Relaxed structures: Ti2Mo

In Ti2Mo, every Ti atom was replaced by Mn or Hf. Each began in the structure of Ti2Mo, and the atoms and the lattice relaxed within its symmetry.

Ti2Mo (I4/mmm), relaxed in LDA (VASP):
{"group": "I4/mmm", "cell": {"a": 3.15, "c": 9.32}, "sites": [["Mo", "2a", 0, 0, 0], ["Ti", "4e", 0, 0, 0.3462]]}

Ti2Mo (I4/mmm), relaxed in r2SCAN+rVV10 (VASP):
{"group": "I4/mmm", "cell": {"a": 3.21, "c": 9.512}, "sites": [["Mo", "2a", 0, 0, 0], ["Ti", "4e", 0, 0, 0.348]]}

Ti2Mo (I4/mmm), relaxed in OFR2 (VASP):
{"group": "I4/mmm", "cell": {"a": 3.199, "c": 9.492}, "sites": [["Mo", "2a", 0, 0, 0], ["Ti", "4e", 0, 0, 0.3479]]}

Mn2Mo (I4/mmm), spin-polarized, relaxed in PBEsol (our DFT code):
{"group": "I4/mmm", "cell": {"a": 2.941, "c": 8.57}, "sites": [["Mn", "4e", 0, 0, 0.3302], ["Mo", "2a", 0, 0, 0]]}

Mn2Mo (I4/mmm), spin-polarized, relaxed in r2SCAN+rVV10 (VASP) (doubtful):
{"group": "I4/mmm", "cell": {"a": 3.169, "c": 8.529}, "sites": [["Mn", "4e", 0, 0, 0.3397], ["Mo", "2a", 0, 0, 0]]}

Mn2Mo (I4/mmm), spin-polarized, relaxed in OFR2 (VASP) (doubtful):
{"group": "I4/mmm", "cell": {"a": 2.976, "c": 8.573}, "sites": [["Mn", "4e", 0, 0, 0.3336], ["Mo", "2a", 0, 0, 0]]}

Hf2Mo (I4/mmm), relaxed in LDA (VASP):
{"group": "I4/mmm", "cell": {"a": 3.309, "c": 10.141}, "sites": [["Hf", "4e", 0, 0, 0.3498], ["Mo", "2a", 0, 0, 0]]}

Hf2Mo (I4/mmm), relaxed in r2SCAN+rVV10 (VASP):
{"group": "I4/mmm", "cell": {"a": 3.369, "c": 10.358}, "sites": [["Hf", "4e", 0, 0, 0.3523], ["Mo", "2a", 0, 0, 0]]}

Hf2Mo (I4/mmm), relaxed in OFR2 (VASP):
{"group": "I4/mmm", "cell": {"a": 3.351, "c": 10.324}, "sites": [["Hf", "4e", 0, 0, 0.3517], ["Mo", "2a", 0, 0, 0]]}

Hf2Mo (I4/mmm), relaxed in HSE06 (our DFT code):
{"group": "I4/mmm", "cell": {"a": 3.389, "c": 10.542}, "sites": [["Hf", "4e", 0, 0, 0.3566], ["Mo", "2a", 0, 0, 0]]}

Hf2Mo (I4/mmm), held on the lattice of Ti2Mo, relaxed in r2SCAN (our DFT code):
{"group": "I4/mmm", "cell": {"a": 3.216, "c": 9.539}, "sites": [["Hf", "4e", 0, 0, 0.3456], ["Mo", "2a", 0, 0, 0]]}

Hf2Mo (I4/mmm), held on the lattice of Ti2Mo, relaxed in PBEsol (our DFT code):
{"group": "I4/mmm", "cell": {"a": 3.181, "c": 9.434}, "sites": [["Hf", "4e", 0, 0, 0.3442], ["Mo", "2a", 0, 0, 0]]}

Hf2Mo (I4/mmm), held on the lattice of Ti2Mo, relaxed in LDA (VASP):
{"group": "I4/mmm", "cell": {"a": 3.15, "c": 9.319}, "sites": [["Hf", "4e", 0, 0, 0.3434], ["Mo", "2a", 0, 0, 0]]}

Hf2Mo (I4/mmm), held on the lattice of Ti2Mo, relaxed in r2SCAN+rVV10 (VASP):
{"group": "I4/mmm", "cell": {"a": 3.21, "c": 9.511}, "sites": [["Hf", "4e", 0, 0, 0.3455], ["Mo", "2a", 0, 0, 0]]}

Hf2Mo (I4/mmm), held on the lattice of Ti2Mo, relaxed in OFR2 (VASP):
{"group": "I4/mmm", "cell": {"a": 3.199, "c": 9.493}, "sites": [["Hf", "4e", 0, 0, 0.3452], ["Mo", "2a", 0, 0, 0]]}

Hf2Mo (I4/mmm), held on the lattice of Ti2Mo, relaxed in HSE06 (our DFT code):
{"group": "I4/mmm", "cell": {"a": 3.213, "c": 9.582}, "sites": [["Hf", "4e", 0, 0, 0.3474], ["Mo", "2a", 0, 0, 0]]}
